Relaxed structures: YCuBC

Films of YCuBC with (100) faces were cut to different thicknesses. Each has the bulk's composition, and bare surfaces. Indices refer to the conventional cell of the ordered crystal (P4/nmm). The in-plane lattice was held at the bulk's, and all atoms relaxed.

YCuBC (P4/nmm), relaxed in LDA (CP2K):
{"group": "P4/nmm", "origin": 2, "cell": {"a": 3.514, "c": 7.728}, "sites": [["B", "2c", 0.25, 0.25, 0.169], ["C", "2c", 0.25, 0.25, 0.3556], ["Cu", "2a", 0.25, 0.75, 0], ["Y", "2c", 0.25, 0.25, 0.6624]]}

The (100) surface of YCuBC (P4/nmm), 3.5 Å film, relaxed in r2SCAN (our DFT code):
8
Lattice="3.5737 0 0 0 7.8905 0 0 0 14.7715" pbc="T T F"
C 1.787 5.066 6.64
B 1.787 6.496 6.629
Y 1.787 2.704 6.65
Cu 0 7.731 6.658
Cu 1.787 0.16 8.114
B 0 1.395 8.143
C 0 2.824 8.132
Y 0 5.186 8.121

The (100) surface of YCuBC (P4/nmm), 3.5 Å film, relaxed in PBEsol (our DFT code):
8
Lattice="3.5421 0 0 0 7.809 0 0 0 14.7715" pbc="T T F"
C 1.771 5.008 6.639
B 1.771 6.448 6.615
Cu 0 7.646 6.64
Y 1.771 2.663 6.664
Cu 1.771 0.163 8.131
C 0 2.801 8.132
Y 0 5.146 8.108
B 0 1.361 8.157

The (100) surface of YCuBC (P4/nmm), 3.5 Å film, relaxed in LDA (CP2K):
8
Lattice="3.5139 0 0 0 7.7287 0 0 0 14.7715" pbc="T T F"
B 1.757 6.383 6.611
Cu 0 7.563 6.64
Y 1.757 2.635 6.665
C 1.757 4.957 6.656
Cu 1.757 0.166 8.131
C 0 2.772 8.116
Y 0 5.094 8.106
B 0 1.346 8.161

The (100) surface of YCuBC (P4/nmm), 5.3 Å film, relaxed in r2SCAN (our DFT code):
12
Lattice="3.5737 0 0 0 7.8905 0 0 0 16.5431" pbc="T T F"
C 1.787 5.125 6.485
Y 1.787 2.704 6.602
B 1.787 6.532 6.561
Cu 0 7.777 6.622
Cu 1.787 0.052 8.272
B 0 1.353 8.272
C 0 2.853 8.272
Y 0 5.237 8.272
Y 1.787 2.704 9.941
Cu 0 7.777 9.921
B 1.787 6.532 9.982
C 1.787 5.125 10.058

The (100) surface of YCuBC (P4/nmm), 5.3 Å film, relaxed in PBEsol (our DFT code):
12
Lattice="3.5421 0 0 0 7.809 0 0 0 16.5431" pbc="T T F"
C 1.771 5.065 6.501
Y 1.771 2.671 6.619
B 1.771 6.482 6.566
Cu 0 7.69 6.619
Cu 1.771 0.053 8.272
B 0 1.324 8.272
C 0 2.828 8.272
Y 0 5.193 8.272
Y 1.771 2.671 9.924
Cu 0 7.69 9.924
C 1.771 5.065 10.042
B 1.771 6.482 9.977

The (100) surface of YCuBC (P4/nmm), 5.3 Å film, relaxed in LDA (CP2K):
12
Lattice="3.5139 0 0 0 7.7287 0 0 0 16.5431" pbc="T T F"
C 1.757 5.011 6.529
Y 1.757 2.646 6.63
B 1.757 6.416 6.569
Cu 0 7.61 6.623
Cu 1.757 0.057 8.272
B 0 1.31 8.272
C 0 2.795 8.272
Y 0 5.141 8.272
Y 1.757 2.646 9.913
Cu 0 7.61 9.92
C 1.757 5.011 10.014
B 1.757 6.416 9.974

The (100) surface of YCuBC (P4/nmm), 7.1 Å film, relaxed in r2SCAN (our DFT code):
16
Lattice="3.5737 0 0 0 7.8905 0 0 0 18.3146" pbc="T T F"
C 1.787 5.088 6.52
Y 1.787 2.7 6.614
B 1.787 6.49 6.637
Cu 0 7.744 6.663
B 0 1.349 8.197
C 0 2.828 8.169
Y 0 5.22 8.245
Cu 1.787 0.02 8.28
Cu 0 7.87 10.035
Y 1.787 2.671 10.07
C 1.787 5.063 10.145
B 1.787 6.542 10.118
Cu 1.787 0.147 11.651
B 0 1.4 11.678
Y 0 5.19 11.701
C 0 2.803 11.795

The (100) surface of YCuBC (P4/nmm), 7.1 Å film, relaxed in PBEsol (our DFT code):
16
Lattice="3.5421 0 0 0 7.809 0 0 0 18.3146" pbc="T T F"
Y 1.771 2.664 6.642
C 1.771 5.035 6.55
B 1.771 6.452 6.632
Cu 0 7.659 6.652
B 0 1.319 8.227
C 0 2.803 8.182
Cu 1.771 0.025 8.292
Y 0 5.176 8.251
Cu 0 7.784 10.023
Y 1.771 2.634 10.064
C 1.771 5.006 10.132
B 1.771 6.49 10.088
Cu 1.771 0.15 11.662
B 0 1.357 11.682
Y 0 5.145 11.673
C 0 2.774 11.765

The (100) surface of YCuBC (P4/nmm), 7.1 Å film, relaxed in LDA (CP2K):
16
Lattice="3.5139 0 0 0 7.7287 0 0 0 18.3146" pbc="T T F"
C 1.757 4.984 6.588
B 1.757 6.39 6.638
Y 1.757 2.641 6.659
Cu 0 7.582 6.658
B 0 1.306 8.235
C 0 2.773 8.191
Cu 1.757 0.029 8.296
Y 0 5.126 8.259
Cu 0 7.7 10.018
Y 1.757 2.603 10.055
C 1.757 4.956 10.124
B 1.757 6.423 10.08
Cu 1.757 0.147 11.656
B 0 1.339 11.676
C 0 2.745 11.727
Y 0 5.088 11.656

The (100) surface of YCuBC (P4/nmm), 8.9 Å film, relaxed in r2SCAN (our DFT code):
20
Lattice="3.5737 0 0 0 7.8905 0 0 0 20.0862" pbc="T T F"
C 1.787 5.124 6.48
Y 1.787 2.715 6.583
B 1.787 6.528 6.596
Cu 0 7.758 6.638
B 0 1.349 8.244
C 0 2.828 8.175
Y 0 5.22 8.24
Cu 1.787 0.026 8.274
Cu 0 0.035 10.043
Y 1.787 2.656 10.043
C 1.787 5.105 10.043
B 1.787 6.55 10.043
Cu 1.787 0.026 11.812
B 0 1.349 11.842
Y 0 5.22 11.846
C 0 2.828 11.911
Cu 0 7.758 13.449
Y 1.787 2.715 13.503
B 1.787 6.528 13.49
C 1.787 5.124 13.606

The (100) surface of YCuBC (P4/nmm), 8.9 Å film, relaxed in PBEsol (our DFT code):
20
Lattice="3.5421 0 0 0 7.809 0 0 0 20.0862" pbc="T T F"
C 1.771 5.068 6.514
Y 1.771 2.678 6.618
B 1.771 6.482 6.608
Cu 0 7.672 6.643
C 0 2.805 8.19
Cu 1.771 0.03 8.29
B 0 1.32 8.27
Y 0 5.175 8.259
Cu 0 0.028 10.043
Y 1.771 2.619 10.043
C 1.771 5.04 10.043
B 1.771 6.492 10.043
Cu 1.771 0.03 11.796
B 0 1.32 11.816
Y 0 5.175 11.827
C 0 2.805 11.897
Cu 0 7.672 13.443
Y 1.771 2.678 13.468
B 1.771 6.482 13.478
C 1.771 5.068 13.573

The (100) surface of YCuBC (P4/nmm), 8.9 Å film, relaxed in LDA (CP2K):
20
Lattice="3.5139 0 0 0 7.7287 0 0 0 20.0862" pbc="T T F"
Y 1.757 2.653 6.644
C 1.757 5.013 6.556
B 1.757 6.416 6.625
Cu 0 7.593 6.66
C 0 2.775 8.206
Cu 1.757 0.032 8.302
B 0 1.308 8.285
Y 0 5.123 8.274
Cu 0 0.025 10.043
Y 1.757 2.591 10.043
C 1.757 4.987 10.043
B 1.757 6.423 10.043
Cu 1.757 0.032 11.784
B 0 1.308 11.801
Y 0 5.123 11.812
C 0 2.775 11.881
Y 1.757 2.653 13.442
Cu 0 7.593 13.426
C 1.757 5.013 13.53
B 1.757 6.416 13.461
